Relaxed structures: TaIr

In TaIr, one Ir atom in 12 (site 1 of 2) was replaced by Mn, Cu or Au. All runs used one cell of 24 atoms, in which the atoms and the lattice relaxed.

Mn substituting for Ir (site 1 of 2) in TaIr (Pmma), 1 in 12, relaxed in r2SCAN:
{"group": "Amm2", "cell": {"a": 13.697, "b": 5.77, "c": 9.587}, "sites": [["Ir", "2a", 0, 0, 0.5276], ["Ir", "2b", 0.5, 0, 0.4767], ["Ir", "2b", 0.5, 0, 0.9778], ["Ir", "4c", 0.1651, 0, 0.3327], ["Ir", "4c", 0.1658, 0, 0.8386], ["Ir", "4c", 0.3297, 0, 0.6587], ["Ir", "4c", 0.3298, 0, 0.1588], ["Mn", "2a", 0, 0, 0.0504], ["Ta", "4d", 0, 0.2457, 0.7921], ["Ta", "4e", 0.5, 0.2495, 0.7211], ["Ta", "8f", 0.1634, 0.249, 0.5823], ["Ta", "8f", 0.3366, 0.249, 0.4086]]}

Mn substituting for Ir (site 1 of 2) in TaIr (Pmma), 1 in 12, relaxed in PBEsol:
{"group": "Amm2", "cell": {"a": 13.646, "b": 5.725, "c": 9.56}, "sites": [["Ir", "2a", 0, 0, 0.5255], ["Ir", "2b", 0.5, 0, 0.4782], ["Ir", "2b", 0.5, 0, 0.9783], ["Ir", "4c", 0.1664, 0, 0.8379], ["Ir", "4c", 0.1665, 0, 0.3348], ["Ir", "4c", 0.3299, 0, 0.6592], ["Ir", "4c", 0.3304, 0, 0.1595], ["Mn", "2a", 0, 0, 0.0409], ["Ta", "4d", 0, 0.2468, 0.7876], ["Ta", "4e", 0.5, 0.2495, 0.7231], ["Ta", "8f", 0.1625, 0.2497, 0.083], ["Ta", "8f", 0.336, 0.2494, 0.4102]]}

Mn substituting for Ir (site 1 of 2) in TaIr (Pmma), 1 in 12, relaxed in r2SCAN+rVV10:
{"group": "Amm2", "cell": {"a": 13.664, "b": 5.752, "c": 9.56}, "sites": [["Ir", "2a", 0, 0, 0.5275], ["Ir", "2b", 0.5, 0, 0.4768], ["Ir", "2b", 0.5, 0, 0.9778], ["Ir", "4c", 0.1653, 0, 0.333], ["Ir", "4c", 0.1659, 0, 0.8385], ["Ir", "4c", 0.3299, 0, 0.6588], ["Ir", "4c", 0.33, 0, 0.1588], ["Mn", "2a", 0, 0, 0.049], ["Ta", "4d", 0, 0.2457, 0.7915], ["Ta", "4e", 0.5, 0.2496, 0.7214], ["Ta", "8f", 0.1633, 0.2491, 0.5825], ["Ta", "8f", 0.3364, 0.249, 0.4089]]}

Mn substituting for Ir (site 1 of 2) in TaIr (Pmma), 1 in 12, relaxed in HSE06:
{"group": "Amm2", "cell": {"a": 13.606, "b": 5.807, "c": 9.563}, "sites": [["Ir", "2a", 0, 0, 0.5306], ["Ir", "2b", 0.5, 0, 0.4784], ["Ir", "2b", 0.5, 0, 0.981], ["Ir", "4c", 0.1603, 0, 0.3252], ["Ir", "4c", 0.1655, 0, 0.8401], ["Ir", "4c", 0.3289, 0, 0.6587], ["Ir", "4c", 0.3292, 0, 0.1592], ["Mn", "2a", 0, 0, 0.0594], ["Ta", "4d", 0, 0.2424, 0.7968], ["Ta", "4e", 0.5, 0.2496, 0.7222], ["Ta", "8f", 0.1657, 0.2462, 0.5794], ["Ta", "8f", 0.338, 0.2482, 0.4072]]}

Cu substituting for Ir (site 1 of 2) in TaIr (Pmma), 1 in 12, relaxed in r2SCAN:
{"group": "Amm2", "cell": {"a": 13.742, "b": 5.716, "c": 9.639}, "sites": [["Cu", "2a", 0, 0, 0.0134], ["Ir", "2a", 0, 0, 0.5238], ["Ir", "2b", 0.5, 0, 0.4813], ["Ir", "2b", 0.5, 0, 0.9806], ["Ir", "4c", 0.1645, 0, 0.3335], ["Ir", "4c", 0.1658, 0, 0.8418], ["Ir", "4c", 0.3315, 0, 0.6644], ["Ir", "4c", 0.3322, 0, 0.1639], ["Ta", "4d", 0, 0.2474, 0.7734], ["Ta", "4e", 0.5, 0.2494, 0.226], ["Ta", "8f", 0.1658, 0.2479, 0.5848], ["Ta", "8f", 0.335, 0.2489, 0.4139]]}

Cu substituting for Ir (site 1 of 2) in TaIr (Pmma), 1 in 12, relaxed in PBEsol:
{"group": "Amm2", "cell": {"a": 13.668, "b": 5.683, "c": 9.609}, "sites": [["Cu", "2a", 0, 0, 0.0114], ["Ir", "2a", 0, 0, 0.522], ["Ir", "2b", 0.5, 0, 0.4829], ["Ir", "2b", 0.5, 0, 0.9822], ["Ir", "4c", 0.1647, 0, 0.3339], ["Ir", "4c", 0.1656, 0, 0.8409], ["Ir", "4c", 0.3316, 0, 0.6646], ["Ir", "4c", 0.3322, 0, 0.1643], ["Ta", "4d", 0, 0.2476, 0.7706], ["Ta", "4e", 0.5, 0.2496, 0.2285], ["Ta", "8f", 0.1659, 0.2483, 0.5846], ["Ta", "8f", 0.3348, 0.2491, 0.4144]]}

Cu substituting for Ir (site 1 of 2) in TaIr (Pmma), 1 in 12, relaxed in r2SCAN+rVV10:
{"group": "Amm2", "cell": {"a": 13.703, "b": 5.698, "c": 9.613}, "sites": [["Cu", "2a", 0, 0, 0.013], ["Ir", "2a", 0, 0, 0.5231], ["Ir", "2b", 0.5, 0, 0.4815], ["Ir", "2b", 0.5, 0, 0.9807], ["Ir", "4c", 0.1647, 0, 0.3337], ["Ir", "4c", 0.1657, 0, 0.8415], ["Ir", "4c", 0.3316, 0, 0.6646], ["Ir", "4c", 0.3322, 0, 0.164], ["Ta", "4d", 0, 0.2475, 0.7727], ["Ta", "4e", 0.5, 0.2495, 0.2263], ["Ta", "8f", 0.1657, 0.2481, 0.5849], ["Ta", "8f", 0.3348, 0.2489, 0.4141]]}

Cu substituting for Ir (site 1 of 2) in TaIr (Pmma), 1 in 12, relaxed in HSE06:
{"group": "Amm2", "cell": {"a": 13.722, "b": 5.708, "c": 9.622}, "sites": [["Cu", "2a", 0, 0, 0.0144], ["Ir", "2a", 0, 0, 0.5256], ["Ir", "2b", 0.5, 0, 0.481], ["Ir", "2b", 0.5, 0, 0.9809], ["Ir", "4c", 0.1638, 0, 0.3325], ["Ir", "4c", 0.1664, 0, 0.8423], ["Ir", "4c", 0.3317, 0, 0.6643], ["Ir", "4c", 0.332, 0, 0.1635], ["Ta", "4d", 0, 0.2467, 0.7759], ["Ta", "4e", 0.5, 0.2492, 0.2245], ["Ta", "8f", 0.1662, 0.2467, 0.5847], ["Ta", "8f", 0.3357, 0.2484, 0.4133]]}

Au substituting for Ir (site 1 of 2) in TaIr (Pmma), 1 in 12, relaxed in r2SCAN:
{"group": "Amm2", "cell": {"a": 13.795, "b": 5.712, "c": 9.703}, "sites": [["Au", "2a", 0, 0, 0.0123], ["Ir", "2a", 0, 0, 0.5209], ["Ir", "2b", 0.5, 0, 0.4815], ["Ir", "2b", 0.5, 0, 0.9814], ["Ir", "4c", 0.1655, 0, 0.3349], ["Ir", "4c", 0.1684, 0, 0.8399], ["Ir", "4c", 0.3335, 0, 0.1647], ["Ir", "4c", 0.3335, 0, 0.6651], ["Ta", "4d", 0, 0.2486, 0.7677], ["Ta", "4e", 0.5, 0.2495, 0.2264], ["Ta", "8f", 0.1688, 0.2468, 0.5873], ["Ta", "8f", 0.3353, 0.2491, 0.4144]]}

Au substituting for Ir (site 1 of 2) in TaIr (Pmma), 1 in 12, relaxed in PBEsol:
{"group": "Amm2", "cell": {"a": 13.72, "b": 5.681, "c": 9.668}, "sites": [["Au", "2a", 0, 0, 0.0112], ["Ir", "2a", 0, 0, 0.5194], ["Ir", "2b", 0.5, 0, 0.4831], ["Ir", "2b", 0.5, 0, 0.9829], ["Ir", "4c", 0.1655, 0, 0.3349], ["Ir", "4c", 0.1682, 0, 0.839], ["Ir", "4c", 0.3334, 0, 0.6651], ["Ir", "4c", 0.3334, 0, 0.1648], ["Ta", "4d", 0, 0.2488, 0.7661], ["Ta", "4e", 0.5, 0.2496, 0.229], ["Ta", "8f", 0.1689, 0.2471, 0.5868], ["Ta", "8f", 0.3352, 0.2493, 0.4146]]}

Au substituting for Ir (site 1 of 2) in TaIr (Pmma), 1 in 12, relaxed in r2SCAN+rVV10:
{"group": "Amm2", "cell": {"a": 13.755, "b": 5.694, "c": 9.675}, "sites": [["Au", "2a", 0, 0, 0.0121], ["Ir", "2a", 0, 0, 0.5203], ["Ir", "2b", 0.5, 0, 0.4818], ["Ir", "2b", 0.5, 0, 0.9816], ["Ir", "4c", 0.1656, 0, 0.335], ["Ir", "4c", 0.1683, 0, 0.8396], ["Ir", "4c", 0.3335, 0, 0.1646], ["Ir", "4c", 0.3335, 0, 0.6652], ["Ta", "4d", 0, 0.2487, 0.7674], ["Ta", "4e", 0.5, 0.2495, 0.2269], ["Ta", "8f", 0.1687, 0.2469, 0.5872], ["Ta", "8f", 0.3352, 0.2492, 0.4145]]}

Au substituting for Ir (site 1 of 2) in TaIr (Pmma), 1 in 12, relaxed in HSE06:
{"group": "Amm2", "cell": {"a": 13.768, "b": 5.698, "c": 9.687}, "sites": [["Au", "2a", 0, 0, 0.012], ["Ir", "2a", 0, 0, 0.5211], ["Ir", "2b", 0.5, 0, 0.4815], ["Ir", "2b", 0.5, 0, 0.9815], ["Ir", "4c", 0.1656, 0, 0.3347], ["Ir", "4c", 0.1688, 0, 0.8404], ["Ir", "4c", 0.3335, 0, 0.1645], ["Ir", "4c", 0.3335, 0, 0.6652], ["Ta", "4d", 0, 0.2487, 0.7685], ["Ta", "4e", 0.5, 0.2493, 0.2249], ["Ta", "8f", 0.1686, 0.2463, 0.5876], ["Ta", "8f", 0.3356, 0.249, 0.4143]]}
